Relaxed structures: Ga2O3

In Ga2O3, one Ga atom in 16 was replaced by Be, V or Ir. All runs used one cell of 40 atoms, in which the atoms and the lattice relaxed.

Be substituting for Ga in Ga2O3 (R-3c), 1 in 16, spin-polarized, relaxed in r2SCAN:
{"group": "R3", "cell": {"a": 9.917, "c": 13.527}, "sites": [["Be", "3a", 0, 0, 0.5911], ["Ga", "3a", 0, 0, 0.1421], ["Ga", "3a", 0, 0, 0.3516], ["Ga", "3a", 0, 0, 0.8502], ["Ga", "9b", 0.0026, 0.501, 0.646], ["Ga", "9b", 0.0041, 0.5016, 0.1475], ["Ga", "9b", 0.0095, 0.5052, 0.3558], ["Ga", "9b", 0.1658, 0.3334, 0.189], ["O", "9b", 0.0018, 0.8421, 0.7614], ["O", "9b", 0.0041, 0.6551, 0.2538], ["O", "9b", 0.0124, 0.1672, 0.5821], ["O", "9b", 0.0137, 0.3344, 0.0836], ["O", "9b", 0.0142, 0.8316, 0.0838], ["O", "9b", 0.1535, 0.0012, 0.2496], ["O", "9b", 0.1657, 0.4811, 0.5856], ["O", "9b", 0.1685, 0.6824, 0.0834]]}

Be substituting for Ga in Ga2O3 (R-3c), 1 in 16, spin-polarized, relaxed in PBEsol:
{"group": "R3", "cell": {"a": 9.947, "c": 13.526}, "sites": [["Be", "3a", 0, 0, 0.5929], ["Ga", "3a", 0, 0, 0.1418], ["Ga", "3a", 0, 0, 0.3521], ["Ga", "3a", 0, 0, 0.8499], ["Ga", "9b", 0.0028, 0.501, 0.6456], ["Ga", "9b", 0.0039, 0.5018, 0.1472], ["Ga", "9b", 0.0098, 0.5056, 0.3562], ["Ga", "9b", 0.1658, 0.3336, 0.1894], ["O", "9b", 0.0009, 0.8426, 0.7606], ["O", "9b", 0.0041, 0.6548, 0.2538], ["O", "9b", 0.0129, 0.1673, 0.5823], ["O", "9b", 0.0141, 0.3343, 0.0836], ["O", "9b", 0.0145, 0.8315, 0.0838], ["O", "9b", 0.1531, 0.0013, 0.2496], ["O", "9b", 0.166, 0.4809, 0.5856], ["O", "9b", 0.1685, 0.6829, 0.0834]]}

V substituting for Ga in Ga2O3 (R-3c), 1 in 16, spin-polarized, relaxed in r2SCAN:
{"group": "R3", "cell": {"a": 9.982, "c": 13.46}, "sites": [["Ga", "3a", 0, 0, 0.1448], ["Ga", "3a", 0, 0, 0.3554], ["Ga", "3a", 0, 0, 0.8575], ["Ga", "9b", 0.0007, 0.4996, 0.1447], ["Ga", "9b", 0.0008, 0.5007, 0.8553], ["Ga", "9b", 0.1665, 0.8326, 0.6885], ["Ga", "9b", 0.1667, 0.3338, 0.978], ["O", "9b", 0.0005, 0.348, 0.7492], ["O", "9b", 0.0148, 0.1836, 0.5817], ["O", "9b", 0.015, 0.6816, 0.5837], ["O", "9b", 0.0151, 0.8336, 0.0835], ["O", "9b", 0.1516, 0.0003, 0.2499], ["O", "9b", 0.1531, 0.1529, 0.7506], ["O", "9b", 0.1667, 0.6816, 0.0831], ["O", "9b", 0.1668, 0.4859, 0.5834], ["V", "3a", 0, 0, 0.6475]]}

V substituting for Ga in Ga2O3 (R-3c), 1 in 16, spin-polarized, relaxed in PBEsol:
{"group": "R3", "cell": {"a": 10.008, "c": 13.464}, "sites": [["Ga", "3a", 0, 0, 0.1445], ["Ga", "3a", 0, 0, 0.3557], ["Ga", "3a", 0, 0, 0.858], ["Ga", "9b", 0.0004, 0.5005, 0.8557], ["Ga", "9b", 0.0007, 0.4997, 0.1445], ["Ga", "9b", 0.1662, 0.8328, 0.6887], ["Ga", "9b", 0.1668, 0.3338, 0.9778], ["O", "9b", 0.0004, 0.3482, 0.7492], ["O", "9b", 0.0149, 0.182, 0.5819], ["O", "9b", 0.0154, 0.8335, 0.0834], ["O", "9b", 0.0156, 0.6821, 0.5835], ["O", "9b", 0.1513, 0.0001, 0.2499], ["O", "9b", 0.1521, 0.1517, 0.7503], ["O", "9b", 0.1665, 0.682, 0.083], ["O", "9b", 0.1665, 0.4851, 0.5833], ["V", "3a", 0, 0, 0.6482]]}

Ir substituting for Ga in Ga2O3 (R-3c), 1 in 16, relaxed in r2SCAN:
{"group": "R3", "cell": {"a": 10.011, "c": 13.467}, "sites": [["Ga", "3a", 0, 0, 0.1452], ["Ga", "3a", 0, 0, 0.356], ["Ga", "3a", 0, 0, 0.8595], ["Ga", "9b", 0.0013, 0.5016, 0.8552], ["Ga", "9b", 0.0033, 0.5, 0.1441], ["Ga", "9b", 0.1671, 0.3345, 0.9777], ["Ga", "9b", 0.1683, 0.3369, 0.6873], ["Ir", "3a", 0, 0, 0.6535], ["O", "9b", 0.001, 0.3486, 0.7488], ["O", "9b", 0.0016, 0.8439, 0.7518], ["O", "9b", 0.0151, 0.6812, 0.5832], ["O", "9b", 0.0155, 0.1884, 0.5812], ["O", "9b", 0.0156, 0.8344, 0.0832], ["O", "9b", 0.1512, 0.0002, 0.2499], ["O", "9b", 0.1666, 0.4865, 0.5831], ["O", "9b", 0.1675, 0.6825, 0.0831]]}

Ir substituting for Ga in Ga2O3 (R-3c), 1 in 16, relaxed in PBEsol:
{"group": "R3", "cell": {"a": 10.041, "c": 13.46}, "sites": [["Ga", "3a", 0, 0, 0.1448], ["Ga", "3a", 0, 0, 0.3564], ["Ga", "3a", 0, 0, 0.8595], ["Ga", "9b", 0.0009, 0.5012, 0.8557], ["Ga", "9b", 0.0033, 0.5002, 0.1438], ["Ga", "9b", 0.1672, 0.3346, 0.9774], ["Ga", "9b", 0.1682, 0.337, 0.6877], ["Ir", "3a", 0, 0, 0.6537], ["O", "9b", 0.0009, 0.3491, 0.749], ["O", "9b", 0.0016, 0.8449, 0.7513], ["O", "9b", 0.0156, 0.6814, 0.5828], ["O", "9b", 0.0158, 0.1872, 0.5819], ["O", "9b", 0.0161, 0.8345, 0.083], ["O", "9b", 0.1508, 0, 0.2499], ["O", "9b", 0.1663, 0.4857, 0.5828], ["O", "9b", 0.1675, 0.683, 0.0831]]}
